Relaxed structures: SrAl4

In SrAl4, one Al atom in 20 (4-fold site) was replaced by Zn, Ge or In. All runs used one cell of 25 atoms, in which the atoms and the lattice relaxed.

Zn substituting for Al (4-fold site) in SrAl4 (I4/mmm), 1 in 20, relaxed in PBEsol (VASP):
{"group": "I-4", "cell": {"a": 9.819, "c": 11.212}, "sites": [["Al", "2c", 0, 0.5, 0.25], ["Al", "4e", 0, 0, 0.3843], ["Al", "8g", 0.0977, 0.6951, 0.8828], ["Al", "8g", 0.1, 0.6999, 0.1142], ["Al", "8g", 0.1004, 0.1996, 0.7503], ["Al", "8g", 0.101, 0.2, 0.2488], ["Sr", "2a", 0, 0, 0], ["Sr", "8g", 0.1007, 0.7004, 0.5007], ["Zn", "2d", 0, 0.5, 0.75]]}

Ge substituting for Al (4-fold site) in SrAl4 (I4/mmm), 1 in 20, relaxed in PBEsol (VASP):
{"group": "I-4", "cell": {"a": 9.941, "c": 11.053}, "sites": [["Al", "2c", 0, 0.5, 0.25], ["Al", "4e", 0, 0, 0.3835], ["Al", "8g", 0.0948, 0.2057, 0.2512], ["Al", "8g", 0.098, 0.6946, 0.1095], ["Al", "8g", 0.0995, 0.7025, 0.8746], ["Al", "8g", 0.1078, 0.191, 0.7516], ["Ge", "2d", 0, 0.5, 0.75], ["Sr", "2a", 0, 0, 0], ["Sr", "8g", 0.101, 0.7011, 0.5053]]}

In substituting for Al (4-fold site) in SrAl4 (I4/mmm), 1 in 20, relaxed in PBEsol (VASP):
{"group": "I-4", "cell": {"a": 9.928, "c": 11.209}, "sites": [["Al", "2c", 0, 0.5, 0.25], ["Al", "4e", 0, 0, 0.3849], ["Al", "8g", 0.0964, 0.2012, 0.2511], ["Al", "8g", 0.1007, 0.6988, 0.1151], ["Al", "8g", 0.1019, 0.1958, 0.7499], ["Al", "8g", 0.1035, 0.7073, 0.8843], ["In", "2d", 0, 0.5, 0.75], ["Sr", "2a", 0, 0, 0], ["Sr", "8g", 0.0994, 0.6999, 0.5009]]}
